Relaxed structures from a DFT study of Nb on C's site in C (Fd-3m)

They can include metastable forms and reference structures, such as a clean host or a free molecule. Learned potentials proposed many of the starting structures, and made any amorphous part.

A periodic cell (C127Nb, charge -3), relaxed in HSE06:
128
Lattice="7.1195 -7.1195 0 7.1195 0 7.1195 0 -7.1195 7.1195" pbc="T T T"
C 4.873 -3.972 1.33
C 3.151 -2.25 1.329
C 6.487 -5.606 1.52
C 1.55 -0.655 1.558
C 4.001 -4.887 2.232
C 2.231 -3.12 2.232
C 7.597 -8.497 2.277
C 5.743 -6.644 2.265
C 6.687 -7.552 3.114
C 4.872 -5.789 3.149
C 8.452 -5.788 3.117
C 3.119 -4.004 3.115
C 6.691 -3.974 3.146
C 1.329 -2.25 3.149
C 4.904 -2.22 3.117
C 3.152 -0.43 3.15
C 7.573 -10.23 4.008
C 9.351 -8.454 4.019
C 5.786 -8.448 4.01
C 4.008 -6.664 4.007
C 7.566 -6.67 4.005
C 2.232 -4.887 3.998
C 5.784 -4.888 4.016
C 4.009 -3.111 4.008
C 6.675 -9.341 4.899
C 4.896 -7.563 4.898
C 8.458 -7.561 4.899
C 3.151 -5.791 4.867
C 6.679 -5.781 4.898
C 10.238 -5.78 4.898
C 1.329 -3.972 4.868
C 4.904 -4.002 4.9
C 8.46 -3.999 4.896
C 3.119 -2.219 4.901
C 6.691 -2.248 4.871
C 4.872 -0.433 4.867
C 7.597 -11.964 5.74
C 2.269 -6.641 5.738
C 5.786 -10.231 5.792
C 9.351 -10.221 5.784
C 7.565 -8.451 5.789
C 11.12 -8.454 5.784
C 4.004 -8.45 5.79
C 5.786 -6.671 5.789
C 9.346 -6.671 5.789
C 4.018 -4.887 5.784
C 7.566 -4.89 5.788
C 5.785 -3.118 5.786
C 1.548 -5.569 6.46
C 6.487 -0.616 6.496
C 6.689 -11.129 6.687
C 4.896 -9.342 6.676
C 8.458 -9.342 6.678
C 3.111 -7.55 6.687
C 6.677 -7.561 6.678
C 10.239 -7.56 6.679
C 4.897 -5.78 6.678
C 8.458 -5.779 6.677
C 12.02 -5.789 6.685
C 3.151 -3.972 6.688
C 6.679 -3.999 6.679
C 10.239 -3.999 6.677
C 4.873 -2.25 6.686
C 8.45 -2.216 6.686
C 9.384 -11.965 7.537
C 12.866 -8.481 7.54
Nb 7.633 -13.79 7.57
C 5.747 -11.979 7.595
C 4.007 -10.232 7.574
C 7.566 -10.236 7.569
C 11.127 -10.229 7.562
C 2.265 -8.495 7.598
C 5.786 -8.451 7.568
C 9.346 -8.451 7.568
C 3.999 -6.67 7.568
C 7.566 -6.671 7.568
C 11.129 -6.67 7.569
C 5.786 -4.89 7.568
C 9.346 -4.89 7.568
C 7.566 -3.105 7.568
C 3.111 -5.791 8.449
C 6.689 -2.212 8.449
C 8.45 -11.125 8.45
C 6.679 -9.342 8.458
C 10.238 -9.341 8.459
C 4.898 -7.561 8.458
C 8.458 -7.562 8.459
C 12.019 -7.553 8.451
C 6.677 -5.78 8.458
C 10.239 -5.781 8.458
C 4.896 -3.999 8.46
C 8.458 -4 8.458
C 11.123 -12.011 9.346
C 9.34 -10.231 9.345
C 12.906 -10.23 9.344
C 7.567 -8.451 9.348
C 11.124 -8.447 9.344
C 5.786 -6.67 9.347
C 9.346 -6.671 9.348
C 7.565 -4.89 9.347
C 9.388 -13.819 9.399
C 7.537 -11.978 9.381
C 5.785 -10.224 9.351
C 4.018 -8.454 9.352
C 10.233 -11.122 10.236
C 8.459 -9.343 10.24
C 12.017 -9.339 10.237
C 6.679 -7.56 10.238
C 10.238 -7.562 10.239
C 4.896 -5.778 10.238
C 8.458 -5.78 10.237
C 6.675 -4 10.238
C 11.127 -13.796 11.129
C 9.341 -12.012 11.128
C 12.905 -12.013 11.127
C 7.562 -10.23 11.128
C 11.123 -10.23 11.128
C 5.784 -8.453 11.12
C 9.34 -8.449 11.128
C 7.566 -6.671 11.131
C 12.017 -11.122 12.019
C 10.234 -9.338 12.02
C 8.452 -7.553 12.019
C 6.687 -5.789 12.023
C 12.863 -13.817 12.871
C 11.124 -12.014 12.911
C 9.34 -10.229 12.91
C 7.537 -8.482 12.874

A periodic cell (C127Nb, charge -2, net moment 1 μB), relaxed in HSE06:
128
Lattice="7.1195 -7.1195 0 7.1195 0 7.1195 0 -7.1195 7.1195" pbc="T T T"
C 4.868 -3.971 1.325
C 3.144 -2.256 1.325
C 6.482 -5.591 1.517
C 1.538 -0.653 1.541
C 3.998 -4.891 2.225
C 2.229 -3.127 2.227
C 7.595 -8.508 2.268
C 5.748 -6.65 2.252
C 6.685 -7.56 3.107
C 4.873 -5.796 3.135
C 8.447 -5.791 3.109
C 3.116 -4.009 3.11
C 6.684 -3.974 3.138
C 1.328 -2.257 3.141
C 4.899 -2.222 3.112
C 3.145 -0.435 3.14
C 7.569 -10.235 4.002
C 5.784 -8.453 4.001
C 9.347 -8.459 4.011
C 4.005 -6.67 3.999
C 7.563 -6.675 3.998
C 2.228 -4.891 3.994
C 5.782 -4.892 4.008
C 4.005 -3.115 4.002
C 6.675 -9.343 4.891
C 4.895 -7.565 4.891
C 8.456 -7.564 4.892
C 3.145 -5.795 4.865
C 6.675 -5.785 4.891
C 10.235 -5.784 4.893
C 1.328 -3.973 4.864
C 4.899 -4.008 4.893
C 8.455 -4.005 4.891
C 6.684 -2.256 4.867
C 3.116 -2.221 4.894
C 4.873 -0.434 4.87
C 7.595 -11.961 5.737
C 2.261 -6.645 5.741
C 5.784 -10.23 5.785
C 9.348 -10.223 5.777
C 4.002 -8.453 5.784
C 7.563 -8.452 5.782
C 11.117 -8.459 5.78
C 5.784 -6.675 5.782
C 9.343 -6.675 5.783
C 4.013 -4.892 5.778
C 7.563 -4.897 5.782
C 5.78 -3.127 5.779
C 1.538 -5.577 6.463
C 6.482 -0.639 6.488
C 6.68 -11.116 6.677
C 4.893 -9.343 6.672
C 8.456 -9.341 6.671
C 3.112 -7.558 6.679
C 6.674 -7.564 6.672
C 10.235 -7.564 6.672
C 4.895 -5.786 6.671
C 8.456 -5.785 6.671
C 12.017 -5.79 6.681
C 3.144 -3.975 6.679
C 6.674 -4.009 6.672
C 10.235 -4.004 6.673
C 4.868 -2.26 6.679
C 8.45 -2.232 6.678
C 9.384 -11.964 7.532
C 12.861 -8.501 7.534
Nb 7.599 -13.794 7.562
C 5.741 -11.968 7.591
C 4.003 -10.234 7.569
C 7.563 -10.229 7.562
C 11.122 -10.235 7.556
C 2.264 -8.505 7.592
C 5.783 -8.452 7.562
C 9.343 -8.453 7.562
C 4 -6.675 7.562
C 7.563 -6.675 7.562
C 11.126 -6.675 7.562
C 5.783 -4.897 7.562
C 9.343 -4.897 7.562
C 7.563 -3.12 7.562
C 8.451 -11.117 8.447
C 12.017 -7.56 8.444
C 3.112 -5.791 8.445
C 6.68 -2.233 8.448
C 6.674 -9.341 8.453
C 10.235 -9.345 8.452
C 4.895 -7.564 8.453
C 8.455 -7.564 8.453
C 6.674 -5.786 8.453
C 10.235 -5.785 8.452
C 4.893 -4.007 8.452
C 8.456 -4.009 8.453
C 11.121 -12.016 9.34
C 5.78 -10.223 9.346
C 9.339 -10.233 9.339
C 12.903 -10.239 9.34
C 4.013 -8.458 9.347
C 7.563 -8.453 9.343
C 11.122 -8.453 9.338
C 5.784 -6.675 9.342
C 9.343 -6.675 9.342
C 7.563 -4.897 9.342
C 9.38 -13.824 9.383
C 7.537 -11.973 9.377
C 10.232 -11.126 10.23
C 8.455 -9.345 10.233
C 12.015 -9.344 10.23
C 6.675 -7.564 10.233
C 10.235 -7.566 10.232
C 4.895 -5.784 10.233
C 8.456 -5.785 10.232
C 6.675 -4.007 10.233
C 11.125 -13.799 11.125
C 9.339 -12.015 11.122
C 12.904 -12.017 11.123
C 7.558 -10.235 11.122
C 11.121 -10.234 11.122
C 5.782 -8.457 11.116
C 9.339 -8.454 11.121
C 7.563 -6.675 11.127
C 12.015 -11.125 12.014
C 10.232 -9.343 12.014
C 8.448 -7.558 12.015
C 6.685 -5.79 12.017
C 12.867 -13.819 12.872
C 11.122 -12.016 12.906
C 9.339 -10.236 12.905
C 7.537 -8.496 12.867

A periodic cell (C127Nb, charge +1), relaxed in DD-RSH-CAM:
128
Lattice="7.1195 -7.1195 0 7.1195 0 7.1195 0 -7.1195 7.1195" pbc="T T T"
C 3.114 -2.222 1.326
C 4.865 -3.974 1.355
C 1.373 -0.471 1.357
C 6.51 -5.62 1.633
C 7.558 -8.452 2.219
C 3.99 -4.894 2.236
C 2.22 -3.109 2.218
C 5.732 -6.671 2.303
C 6.673 -7.568 3.132
C 8.461 -5.782 3.131
C 3.112 -3.998 3.109
C 1.329 -2.221 3.108
C 4.89 -2.221 3.109
C 3.113 -0.438 3.109
C 4.861 -5.791 3.155
C 6.679 -3.972 3.154
C 7.569 -10.226 3.994
C 5.788 -8.461 4.013
C 9.339 -8.45 3.997
C 4.008 -6.678 4.008
C 7.566 -6.676 4.013
C 2.238 -4.894 3.99
C 5.781 -4.894 4.022
C 4.003 -3.114 4.002
C 6.683 -9.348 4.897
C 4.903 -7.57 4.899
C 8.457 -7.566 4.896
C 3.158 -5.79 4.861
C 6.679 -5.787 4.902
C 10.238 -5.792 4.897
C 1.359 -3.978 4.865
C 4.899 -4.008 4.896
C 8.461 -4.012 4.899
C 6.679 -2.266 4.859
C 3.112 -2.222 4.885
C 4.865 -0.467 4.862
C 7.614 -11.967 5.735
C 2.306 -6.67 5.734
C 5.788 -10.237 5.787
C 9.357 -10.222 5.781
C 4.016 -8.462 5.786
C 7.568 -8.456 5.787
C 11.109 -8.468 5.781
C 5.79 -6.679 5.788
C 9.344 -6.679 5.787
C 4.024 -4.893 5.78
C 7.568 -4.901 5.788
C 5.781 -3.134 5.781
C 1.634 -5.633 6.521
C 6.51 -0.745 6.508
C 6.691 -11.105 6.687
C 4.902 -9.348 6.679
C 8.462 -9.341 6.674
C 3.138 -7.569 6.668
C 6.681 -7.568 6.677
C 10.231 -7.572 6.674
C 4.907 -5.788 6.675
C 8.458 -5.789 6.677
C 11.992 -5.8 6.688
C 3.158 -3.973 6.677
C 6.679 -4.014 6.675
C 10.238 -4.01 6.679
C 4.861 -2.268 6.678
C 8.461 -2.243 6.67
Nb 7.251 -13.497 7.263
C 5.734 -11.965 7.611
C 9.425 -11.965 7.558
C 3.996 -10.226 7.568
C 7.574 -10.226 7.572
C 11.128 -10.24 7.566
C 2.225 -8.453 7.557
C 5.789 -8.456 7.566
C 9.346 -8.457 7.567
C 12.851 -8.535 7.559
C 4.017 -6.676 7.564
C 7.568 -6.679 7.566
C 11.114 -6.685 7.572
C 5.791 -4.901 7.566
C 9.344 -4.899 7.566
C 7.566 -3.125 7.563
C 8.462 -11.119 8.456
C 6.679 -9.341 8.459
C 10.239 -9.349 8.456
C 4.901 -7.566 8.453
C 8.459 -7.568 8.455
C 12.008 -7.57 8.457
C 3.138 -5.781 8.457
C 6.681 -5.789 8.455
C 10.231 -5.787 8.459
C 4.903 -4.012 8.458
C 8.457 -4.008 8.453
C 6.673 -2.244 8.456
C 9.345 -13.789 9.34
C 11.135 -12.018 9.349
C 9.351 -10.236 9.35
C 12.907 -10.245 9.349
C 4 -8.45 9.337
C 7.569 -8.457 9.345
C 11.124 -8.462 9.35
C 5.789 -6.678 9.343
C 9.346 -6.68 9.345
C 7.568 -4.899 9.343
C 7.563 -11.965 9.419
C 5.782 -10.221 9.355
C 10.243 -11.13 10.239
C 12.021 -9.351 10.239
C 8.46 -9.348 10.236
C 6.679 -7.571 10.228
C 10.239 -7.569 10.236
C 4.902 -5.791 10.235
C 8.463 -5.787 10.228
C 6.683 -4.01 10.235
C 11.115 -13.8 11.113
C 9.351 -12.018 11.132
C 12.908 -12.018 11.124
C 7.568 -10.24 11.127
C 11.129 -10.24 11.128
C 5.782 -8.467 11.108
C 9.351 -8.462 11.123
C 7.574 -6.685 11.114
C 12.023 -11.132 12.02
C 10.243 -9.351 12.018
C 8.462 -7.568 12.006
C 6.691 -5.799 11.991
C 12.853 -13.843 12.852
C 11.125 -12.018 12.906
C 9.351 -10.245 12.906
C 7.564 -8.532 12.852

A periodic cell (C127Nb, net moment 1 μB), relaxed in DD-RSH-CAM:
128
Lattice="7.1195 -7.1195 0 7.1195 0 7.1195 0 -7.1195 7.1195" pbc="T T T"
C 4.857 -3.971 1.332
C 3.147 -2.249 1.327
C 6.461 -5.567 1.548
C 1.55 -0.595 1.481
C 7.586 -8.473 2.24
C 3.985 -4.889 2.229
C 2.226 -3.119 2.222
C 5.726 -6.644 2.274
C 6.678 -7.552 3.115
C 4.858 -5.786 3.146
C 8.457 -5.789 3.117
C 3.109 -4.003 3.114
C 6.679 -3.977 3.141
C 1.333 -2.239 3.126
C 4.898 -2.223 3.111
C 3.146 -0.439 3.135
C 7.567 -10.235 4.002
C 5.788 -8.453 4
C 9.346 -8.454 4.006
C 4.002 -6.672 4.005
C 7.566 -6.672 4.004
C 2.226 -4.895 3.999
C 5.779 -4.891 4.013
C 4.003 -3.115 4.002
C 6.679 -9.345 4.892
C 4.902 -7.564 4.891
C 8.455 -7.564 4.893
C 3.146 -5.791 4.869
C 6.677 -5.783 4.894
C 10.234 -5.785 4.892
C 1.334 -3.991 4.879
C 4.898 -4.007 4.894
C 8.457 -4.005 4.892
C 6.679 -2.254 4.864
C 3.109 -2.227 4.891
C 4.858 -0.444 4.859
C 2.282 -6.66 5.745
C 7.586 -11.996 5.765
C 5.788 -10.236 5.784
C 9.346 -10.23 5.783
C 4.017 -8.457 5.78
C 7.565 -8.454 5.782
C 11.105 -8.461 5.776
C 5.79 -6.675 5.782
C 9.341 -6.674 5.782
C 4.017 -4.893 5.78
C 7.565 -4.895 5.782
C 5.779 -3.126 5.778
C 1.55 -5.635 6.524
C 6.461 -0.663 6.457
C 6.678 -11.121 6.685
C 4.902 -9.346 6.673
C 8.456 -9.343 6.672
C 3.143 -7.568 6.669
C 6.679 -7.565 6.672
C 10.226 -7.567 6.67
C 4.907 -5.784 6.672
C 8.455 -5.784 6.671
C 11.998 -5.79 6.678
C 3.147 -3.981 6.678
C 6.677 -4.008 6.67
C 10.234 -4.005 6.673
C 4.857 -2.259 6.673
C 8.458 -2.23 6.676
C 9.402 -11.977 7.548
C 12.845 -8.508 7.532
Nb 7.467 -13.794 7.562
C 5.725 -11.962 7.592
C 4.002 -10.232 7.565
C 7.566 -10.232 7.565
C 11.122 -10.237 7.559
C 2.283 -8.492 7.576
C 5.79 -8.455 7.562
C 9.34 -8.455 7.563
C 4.021 -6.675 7.562
C 7.565 -6.675 7.562
C 11.109 -6.675 7.562
C 5.79 -4.895 7.563
C 9.34 -4.895 7.561
C 7.566 -3.118 7.559
C 8.458 -11.119 8.449
C 11.997 -7.56 8.447
C 6.678 -2.229 8.44
C 6.677 -9.342 8.454
C 10.234 -9.345 8.451
C 4.907 -7.565 8.453
C 8.455 -7.565 8.453
C 3.143 -5.782 8.455
C 6.679 -5.785 8.453
C 10.226 -5.783 8.454
C 4.902 -4.003 8.452
C 8.456 -4.006 8.452
C 11.137 -12.012 9.344
C 5.779 -10.223 9.346
C 9.345 -10.234 9.343
C 12.908 -10.233 9.34
C 4.017 -8.456 9.344
C 7.565 -8.455 9.342
C 11.12 -8.455 9.342
C 5.79 -6.675 9.342
C 9.341 -6.676 9.343
C 7.565 -4.895 9.342
C 9.402 -13.809 9.379
C 7.549 -11.973 9.383
C 10.239 -11.125 10.232
C 8.457 -9.345 10.232
C 12.019 -9.343 10.23
C 6.677 -7.567 10.23
C 10.234 -7.564 10.233
C 4.902 -5.785 10.234
C 8.455 -5.785 10.231
C 6.679 -4.005 10.232
C 11.122 -13.797 11.119
C 9.345 -12.014 11.122
C 12.908 -12.016 11.124
C 7.561 -10.235 11.122
C 11.127 -10.235 11.122
C 5.779 -8.458 11.111
C 9.345 -8.455 11.121
C 7.566 -6.678 11.12
C 12.019 -11.127 12.014
C 10.239 -9.344 12.012
C 8.458 -7.561 12.008
C 6.678 -5.798 12.009
C 12.845 -13.825 12.85
C 11.12 -12.014 12.902
C 9.345 -10.236 12.901
C 7.549 -8.496 12.861

A periodic cell (C127Nb, charge -1, net moment 2 μB), relaxed in DD-RSH-CAM:
128
Lattice="7.1195 -7.1195 0 7.1195 0 7.1195 0 -7.1195 7.1195" pbc="T T T"
C 4.867 -3.975 1.326
C 3.144 -2.252 1.326
C 6.475 -5.581 1.536
C 1.533 -0.638 1.526
C 3.994 -4.891 2.227
C 2.228 -3.124 2.227
C 7.596 -8.499 2.267
C 5.74 -6.648 2.267
C 6.682 -7.561 3.119
C 4.867 -5.792 3.142
C 8.452 -5.79 3.117
C 3.114 -4.007 3.111
C 6.682 -3.976 3.141
C 1.329 -2.253 3.14
C 4.898 -2.223 3.11
C 3.144 -0.439 3.14
C 7.569 -10.235 4.002
C 5.786 -8.453 4.004
C 9.347 -8.458 4.012
C 4.004 -6.67 4.003
C 7.564 -6.675 4.006
C 2.228 -4.891 3.993
C 5.78 -4.892 4.012
C 4.005 -3.115 4.002
C 6.677 -9.344 4.893
C 4.897 -7.564 4.893
C 8.457 -7.565 4.895
C 3.144 -5.792 4.865
C 6.676 -5.784 4.895
C 10.235 -5.786 4.893
C 1.329 -3.977 4.864
C 4.898 -4.007 4.895
C 8.455 -4.005 4.893
C 6.682 -2.254 4.864
C 3.114 -2.223 4.894
C 4.867 -0.438 4.863
C 7.596 -11.97 5.738
C 2.267 -6.646 5.741
C 5.786 -10.233 5.784
C 9.347 -10.225 5.778
C 4.006 -8.453 5.784
C 7.564 -8.453 5.784
C 11.114 -8.458 5.778
C 5.785 -6.675 5.784
C 9.343 -6.675 5.784
C 4.014 -4.892 5.779
C 7.564 -4.896 5.784
C 5.78 -3.125 5.779
C 1.533 -5.592 6.479
C 6.475 -0.649 6.469
C 6.682 -11.118 6.676
C 4.897 -9.344 6.673
C 8.457 -9.342 6.672
C 3.122 -7.561 6.676
C 6.676 -7.565 6.673
C 10.233 -7.565 6.672
C 4.899 -5.784 6.672
C 8.456 -5.785 6.672
C 12.011 -5.79 6.678
C 3.144 -3.978 6.678
C 6.676 -4.008 6.672
C 10.235 -4.005 6.673
C 4.867 -2.255 6.679
C 8.452 -2.23 6.678
C 9.386 -11.973 7.534
C 12.86 -8.499 7.536
Nb 7.541 -13.794 7.562
C 5.741 -11.97 7.588
C 4.003 -10.234 7.567
C 7.564 -10.231 7.562
C 11.123 -10.235 7.557
C 2.266 -8.496 7.59
C 5.785 -8.454 7.562
C 9.343 -8.454 7.562
C 4.008 -6.675 7.562
C 7.564 -6.675 7.562
C 11.12 -6.675 7.562
C 5.785 -4.896 7.562
C 9.343 -4.896 7.562
C 7.564 -3.119 7.562
C 8.452 -11.12 8.447
C 12.011 -7.559 8.447
C 3.122 -5.789 8.448
C 6.682 -2.231 8.448
C 6.676 -9.342 8.453
C 10.235 -9.344 8.451
C 4.899 -7.565 8.453
C 8.456 -7.565 8.452
C 6.676 -5.785 8.452
C 10.233 -5.784 8.453
C 4.896 -4.006 8.451
C 8.457 -4.008 8.453
C 11.125 -12.016 9.34
C 5.78 -10.225 9.345
C 9.342 -10.233 9.341
C 12.905 -10.236 9.34
C 4.014 -8.458 9.346
C 7.564 -8.454 9.341
C 11.122 -8.453 9.34
C 5.785 -6.675 9.341
C 9.343 -6.675 9.341
C 7.564 -4.896 9.341
C 9.386 -13.823 9.384
C 7.541 -11.973 9.383
C 10.234 -11.126 10.231
C 8.455 -9.344 10.232
C 12.017 -9.343 10.23
C 6.676 -7.565 10.229
C 10.235 -7.564 10.232
C 4.897 -5.785 10.231
C 8.457 -5.784 10.229
C 6.677 -4.005 10.232
C 11.123 -13.799 11.122
C 9.342 -12.016 11.123
C 12.905 -12.016 11.121
C 7.559 -10.235 11.122
C 11.124 -10.235 11.122
C 5.78 -8.458 11.112
C 9.342 -8.453 11.121
C 7.564 -6.675 11.118
C 12.017 -11.126 12.013
C 10.234 -9.343 12.013
C 8.452 -7.559 12.007
C 6.682 -5.789 12.006
C 12.86 -13.821 12.857
C 11.123 -12.016 12.904
C 9.342 -10.236 12.903
C 7.541 -8.496 12.86

A periodic cell (C127Nb, charge -3), relaxed in DD-RSH-CAM:
128
Lattice="7.1195 -7.1195 0 7.1195 0 7.1195 0 -7.1195 7.1195" pbc="T T T"
C 4.874 -3.973 1.33
C 3.151 -2.251 1.328
C 6.491 -5.608 1.52
C 1.543 -0.649 1.554
C 4 -4.887 2.232
C 2.231 -3.121 2.232
C 7.598 -8.497 2.278
C 5.745 -6.644 2.265
C 6.687 -7.554 3.117
C 8.453 -5.788 3.12
C 3.12 -4.003 3.116
C 6.692 -3.974 3.147
C 4.904 -2.22 3.117
C 4.872 -5.789 3.151
C 1.329 -2.251 3.15
C 3.152 -0.43 3.151
C 7.572 -10.231 4.009
C 9.35 -8.454 4.021
C 5.784 -8.45 4.011
C 4.008 -6.665 4.007
C 7.566 -6.671 4.005
C 2.231 -4.888 3.997
C 5.785 -4.889 4.017
C 4.011 -3.111 4.009
C 6.674 -9.341 4.899
C 4.896 -7.564 4.898
C 8.458 -7.562 4.899
C 3.152 -5.792 4.866
C 6.679 -5.781 4.899
C 10.239 -5.778 4.897
C 1.329 -3.971 4.867
C 4.903 -4.002 4.9
C 8.461 -3.998 4.896
C 3.119 -2.219 4.901
C 6.692 -2.248 4.87
C 4.873 -0.432 4.866
C 7.597 -11.965 5.739
C 2.268 -6.64 5.738
C 5.785 -10.231 5.791
C 9.35 -10.22 5.785
C 4.003 -8.451 5.789
C 7.565 -8.45 5.79
C 11.12 -8.454 5.785
C 5.785 -6.671 5.789
C 9.346 -6.67 5.789
C 4.018 -4.888 5.785
C 7.567 -4.89 5.788
C 5.785 -3.118 5.786
C 1.541 -5.574 6.465
C 6.492 -0.612 6.497
C 6.688 -11.128 6.685
C 4.896 -9.342 6.675
C 8.458 -9.341 6.678
C 3.112 -7.551 6.687
C 6.676 -7.561 6.678
C 10.239 -7.56 6.678
C 4.897 -5.781 6.678
C 8.457 -5.779 6.677
C 12.019 -5.788 6.684
C 3.151 -3.971 6.689
C 6.679 -3.999 6.679
C 10.238 -3.999 6.677
C 4.874 -2.249 6.687
C 8.452 -2.217 6.686
C 9.383 -11.968 7.536
C 12.869 -8.479 7.541
Nb 7.629 -13.792 7.57
C 5.749 -11.981 7.595
C 4.008 -10.233 7.574
C 7.566 -10.236 7.568
C 11.127 -10.228 7.562
C 2.264 -8.494 7.601
C 5.785 -8.451 7.568
C 9.346 -8.451 7.569
C 3.997 -6.671 7.568
C 7.565 -6.671 7.568
C 11.129 -6.671 7.568
C 5.785 -4.89 7.568
C 9.346 -4.89 7.567
C 7.566 -3.105 7.568
C 3.112 -5.791 8.449
C 8.451 -11.124 8.45
C 6.679 -9.342 8.457
C 10.239 -9.342 8.46
C 4.897 -7.561 8.458
C 8.458 -7.562 8.459
C 12.019 -7.553 8.452
C 6.676 -5.78 8.458
C 10.239 -5.781 8.457
C 4.896 -3.999 8.461
C 8.458 -4 8.458
C 6.689 -2.214 8.451
C 11.123 -12.01 9.347
C 9.34 -10.232 9.346
C 12.904 -10.23 9.345
C 7.567 -8.452 9.348
C 11.124 -8.448 9.344
C 5.785 -6.67 9.347
C 9.346 -6.672 9.347
C 7.565 -4.891 9.346
C 9.388 -13.82 9.398
C 7.539 -11.978 9.382
C 5.785 -10.223 9.35
C 4.018 -8.454 9.351
C 10.235 -11.122 10.237
C 8.461 -9.343 10.24
C 12.016 -9.339 10.237
C 6.679 -7.56 10.238
C 10.238 -7.562 10.239
C 4.896 -5.777 10.238
C 8.458 -5.78 10.237
C 6.675 -4 10.237
C 11.127 -13.796 11.129
C 9.341 -12.01 11.128
C 12.903 -12.011 11.125
C 7.563 -10.23 11.128
C 11.123 -10.23 11.128
C 5.785 -8.453 11.119
C 9.341 -8.45 11.128
C 7.566 -6.67 11.13
C 12.016 -11.122 12.018
C 10.235 -9.339 12.019
C 8.454 -7.553 12.016
C 6.686 -5.787 12.019
C 12.865 -13.816 12.871
C 11.124 -12.013 12.911
C 9.34 -10.229 12.91
C 7.539 -8.482 12.873

A periodic cell (C127Nb, charge -2, net moment 1 μB), relaxed in DD-RSH-CAM:
128
Lattice="7.1195 -7.1195 0 7.1195 0 7.1195 0 -7.1195 7.1195" pbc="T T T"
C 4.868 -3.971 1.325
C 3.144 -2.255 1.325
C 6.483 -5.592 1.516
C 1.536 -0.65 1.54
C 3.997 -4.891 2.225
C 2.228 -3.127 2.227
C 7.595 -8.507 2.267
C 5.747 -6.65 2.252
C 6.685 -7.559 3.107
C 4.873 -5.797 3.135
C 8.448 -5.792 3.109
C 3.116 -4.009 3.11
C 6.685 -3.974 3.138
C 1.328 -2.257 3.141
C 4.899 -2.222 3.112
C 3.145 -0.435 3.14
C 7.569 -10.235 4.002
C 5.784 -8.452 4.001
C 9.347 -8.458 4.011
C 4.005 -6.67 3.999
C 7.563 -6.675 3.998
C 2.228 -4.891 3.994
C 5.782 -4.892 4.008
C 4.005 -3.115 4.002
C 6.675 -9.343 4.891
C 4.895 -7.565 4.891
C 8.456 -7.564 4.892
C 3.145 -5.795 4.865
C 6.676 -5.785 4.891
C 10.235 -5.784 4.893
C 1.328 -3.973 4.864
C 4.899 -4.008 4.893
C 8.455 -4.005 4.891
C 6.685 -2.256 4.867
C 3.116 -2.221 4.894
C 4.873 -0.433 4.87
C 7.595 -11.962 5.738
C 2.261 -6.644 5.742
C 5.784 -10.231 5.785
C 9.348 -10.223 5.778
C 4.002 -8.453 5.784
C 7.563 -8.452 5.782
C 11.117 -8.458 5.78
C 5.784 -6.675 5.782
C 9.343 -6.675 5.783
C 4.013 -4.892 5.778
C 7.563 -4.897 5.782
C 5.78 -3.127 5.779
C 1.536 -5.58 6.465
C 6.483 -0.638 6.489
C 6.681 -11.117 6.677
C 4.893 -9.343 6.672
C 8.456 -9.341 6.671
C 3.113 -7.558 6.679
C 6.674 -7.564 6.672
C 10.235 -7.564 6.672
C 4.896 -5.786 6.672
C 8.456 -5.785 6.671
C 12.016 -5.79 6.681
C 3.144 -3.975 6.68
C 6.675 -4.009 6.672
C 10.235 -4.004 6.673
C 4.868 -2.26 6.68
C 8.451 -2.232 6.678
C 9.384 -11.965 7.532
C 12.86 -8.501 7.533
Nb 7.596 -13.794 7.562
C 5.741 -11.968 7.591
C 4.003 -10.234 7.569
C 7.563 -10.229 7.562
C 11.122 -10.236 7.555
C 2.264 -8.504 7.593
C 5.783 -8.452 7.562
C 9.343 -8.453 7.562
C 4 -6.675 7.562
C 7.563 -6.675 7.562
C 11.125 -6.675 7.562
C 5.783 -4.897 7.562
C 9.343 -4.897 7.562
C 7.563 -3.12 7.562
C 8.451 -11.118 8.446
C 12.016 -7.56 8.443
C 3.113 -5.792 8.445
C 6.681 -2.233 8.447
C 6.675 -9.341 8.453
C 10.235 -9.346 8.451
C 4.896 -7.564 8.453
C 8.456 -7.565 8.453
C 6.674 -5.786 8.453
C 10.235 -5.785 8.452
C 4.893 -4.007 8.452
C 8.456 -4.009 8.453
C 11.121 -12.016 9.34
C 5.78 -10.223 9.345
C 9.339 -10.234 9.339
C 12.903 -10.238 9.339
C 4.013 -8.458 9.346
C 7.563 -8.453 9.343
C 11.122 -8.453 9.338
C 5.784 -6.675 9.342
C 9.343 -6.675 9.342
C 7.563 -4.897 9.342
C 9.381 -13.825 9.383
C 7.536 -11.974 9.376
C 10.232 -11.126 10.23
C 8.455 -9.345 10.233
C 12.015 -9.344 10.23
C 6.676 -7.564 10.233
C 10.235 -7.565 10.232
C 4.895 -5.784 10.233
C 8.456 -5.785 10.232
C 6.675 -4.007 10.233
C 11.125 -13.799 11.125
C 9.339 -12.015 11.122
C 12.904 -12.017 11.123
C 7.557 -10.235 11.122
C 11.121 -10.235 11.122
C 5.782 -8.457 11.116
C 9.339 -8.454 11.122
C 7.563 -6.675 11.127
C 12.015 -11.125 12.014
C 10.232 -9.343 12.014
C 8.448 -7.558 12.016
C 6.685 -5.79 12.017
C 12.867 -13.819 12.872
C 11.122 -12.016 12.906
C 9.339 -10.236 12.905
C 7.536 -8.495 12.868
